Crystal record: Ba3NbFe2S9 (P-3m1)

This crystal was built from Sr3NbFe2O9 (P-3m1) by replacing O by S, then replacing Sr by Ba.

Method
The geometry is from r2SCAN (our DFT code, 500 eV cutoff) under symmetry constraints. Single-point runs followed with the hybrid HSE06 (our DFT code). Values from PBEsol (our DFT code) follow a separate relaxation.

Computing times, on virtual CPUs of a shared AMD EPYC server
Method | k-points | One run
r2SCAN (our DFT code) | 5×5×4 | 1.8 min on 1 CPU
r2SCAN (VASP) | 5×5×4 | not given
PBEsol (our DFT code) | 5×5×4 | 66 s on 1 CPU
r2SCAN (our DFT code, second run) | 5×5×4 | 62 s on 1 CPU
mBEEF (VASP) | 5×5×4 | not given
HSE06 (our DFT code) | 5×5×4 | 84 s on 12 CPUs
PBEsol+DMFT (w2dynamics) | 6×6×4 | not given
One run is the wall time to compute the 15-atom cell from scratch, at fixed geometry with those k-points, plus any analysis of its bands, orbitals and charges, which differs between methods. DMFT's k-points and times are for primitive cells, which can have fewer atoms, and one run covers its bands and all the iterations of its loop.

A machine-learned potential finds that this structure, once disturbed, distorts and gains at least 34 meV per atom. r2SCAN tends to overstate a metal's moments. The formation energy's elemental references include the S8 molecule. HSE06 tends to make a metal's bands too wide and its moments too large, so a GGA is often nearer to measurement. The density of states is a broadened average over interpolated bands, and can be 20% or more from the value at the Fermi level itself. Bulk Ba3NbFe2S9 was computed with parallel spins. At its relaxed geometry under PBEsol, one antiparallel start ends about 210 meV per magnetic atom higher, and no other order was tried. That test may not hold for r2SCAN, which finds much larger moments.

Structure
The crystal is trigonal, P-3m1 (No. 164), with a = 6.783 Å, c = 8.373 Å. Its sites are S 3e (0, 1/2, 0), 6i (0.3378, 0.1689, 0.332); Fe 2d (2/3, 1/3, 0.156); Ba 1a (0, 0, 0), 2d (1/3, 2/3, 0.332); Nb 1b (0, 0, 1/2).

Stability
At 0 K, PBEsol finds no imaginary vibration at the zone centre, though the machine-learned potential PET-OMat-S finds it unstable, with imaginary vibration at the zone centre (down to 120i cm⁻¹).

Properties
Property | r2SCAN | HSE06 | PBEsol
Formation energy (eV/atom) | −1.359 | n/a | −1.186
Spin moment per atom (μB) | 0.58 | 0.67 | 0.45
Volume per atom (Å³) | 22.24 | n/a | 20.71
Density of states within 0.4 eV of E_F (states/eV per atom) | 0.43 | 0.28 | 0.56

It has no band gap in r2SCAN, and the states at the Fermi level are mainly S p and Fe d. It has none in HSE06 either. Dynamical mean-field theory (PBEsol+DMFT in w2dynamics; U = 6.6 eV and J = 0.82 eV on Fe d; U = 3 eV and J = 0.48 eV on Nb d; a static U of 3 eV on S p) describes the paramagnet at 600 K. Such results depend on U and J, and some true Mott insulators stay metals. The paramagnet is a bad metal, in which d electrons of Fe scatter too strongly to form quasiparticles, so it has no mass enhancement. It has unscreened d moments of up to 2.9 μB.